Crystal record: K2V3O8 (P4bm)

The starting structure is Materials Project mp-16787.

VASP relaxed the atoms and the lattice in PBE+U, with PBE PAW potentials (O, K_sv, V_pv), a 520 eV cutoff, Gaussian smearing of 0.05 eV, U = 3.25 eV on V d and 3×3×4 k-points along the computed cell's own vectors. r2SCAN was run once at that geometry, with no U, from the same starting spins. The spins are collinear and spin–orbit coupling is left out, so no moment has an orbital part. An atom's moment is the part within a sphere round it, so the atoms' moments needn't add up to the cell's. In a test, such moments on V to Ni lay typically 0.2 to 0.4 μB from measured ordered moments. In a test, a search of spin orders like the one below ended with antiparallel spins for three in four known antiferromagnets, and with parallel ones for seven in eight ferromagnets.

Computing times, on virtual CPUs of a shared Intel Xeon server
Method | k-points | Work | Runs | Total CPU time
PBE+U (VASP) | 3×3×4 | 1 cell of 26 atoms, relaxed | 3 | 76 min
r2SCAN (VASP) | 3×3×4 | 1 cell of 26 atoms, fixed geometry | 1 | 76 min
A total includes any relaxation, mostly from another method's geometry, and further runs for band edges, spin states, other properties or references, whose cells and meshes can differ.

The PBE+U formation energy is against the pure elements, each relaxed by the same method but with no U on V. It includes the fitted corrections of Wang et al. (2021) that the Materials Project uses: −0.687 eV for each O and −1.700 eV for each V. In a test on known compounds, such values lay typically 0.05 eV per atom from measured enthalpies, and over 0.18 in one case of ten. It doesn't show whether the crystal is stable against other compounds.

The crystal is tetragonal (P4bm). Its 26-atom cell in extended XYZ format, in Å:
26
Lattice="9.0254 0 0 0 9.0254 0 0 0 5.5011" pbc="T T T"
O 4.513 4.513 5.138
O 0 0 5.138
O 0 4.513 2.88
O 4.513 0 2.88
O 7.841 5.697 5.204
O 5.697 1.184 5.204
O 3.329 7.841 5.204
O 1.184 3.329 5.204
O 6.245 5.298 2.913
O 2.78 3.728 2.913
O 0.785 1.732 2.913
O 1.732 8.24 2.913
O 7.293 0.785 2.913
O 8.24 7.293 2.913
O 5.298 2.78 2.913
O 3.728 6.245 2.913
K 1.537 6.05 0.971
K 6.05 7.488 0.971
K 2.976 1.537 0.971
K 7.488 2.976 0.971
V 3.302 7.815 3.537
V 1.21 3.302 3.537
V 5.723 1.21 3.537
V 7.815 5.723 3.537
V 0 0 3.496
V 4.513 4.513 3.496

Spin moments in μB, in the same order of atoms:
PBE+U: −0.11 −0.11 0.00 0.00 0.00 0.00 0.00 0.00 −0.01 −0.01 −0.01 −0.01 −0.01 −0.01 −0.01 −0.01 0.00 0.00 0.00 0.00 0.05 0.05 0.05 0.05 1.02 1.02
r2SCAN: −0.12 −0.12 0.00 0.00 −0.01 −0.01 −0.01 −0.01 −0.01 −0.01 −0.01 −0.01 −0.01 −0.01 −0.01 −0.01 0.00 0.00 0.00 0.00 0.08 0.08 0.08 0.08 0.95 0.95

Property | Method and value
Net spin moment of the 26-atom cell | PBE+U gives 2.00 μB, r2SCAN gives 1.99 μB
Formation energy | PBE+U gives −2.452 eV/atom
Volume | PBE+U gives 17.23 Å³ per atom

In PBE+U the state given has parallel spins, and a gap at the computed k-points. Its spins started with sizes of 3 μB on V. The crystal was first relaxed from a start with parallel spins, and one other pattern of signs was then tried at that geometry. The first state is the one given. The other had antiparallel spins that cancel, and lay within 1 meV per atom of V of it, above or below. So small a difference leaves the true order open. The relaxation kept the symmetry of the atoms and their starting spins. Any distortions of under 0.02 Å were then averaged out.

The measured lattice constant a is 8.87 Å at 300 K (quoted by Lumsden et al., 2006; one of 2 reports), while PBE+U gives 9.025 Å. The measured lattice constant c is 5.2 Å at 300 K (quoted by Lumsden et al., 2006; one of 2 reports), while PBE+U gives 5.501 Å. The measured ordered moment of V is 0.72 μB at 2 K (Lumsden et al., 2001; it includes the orbital moment), while PBE+U gives 1.02 μB.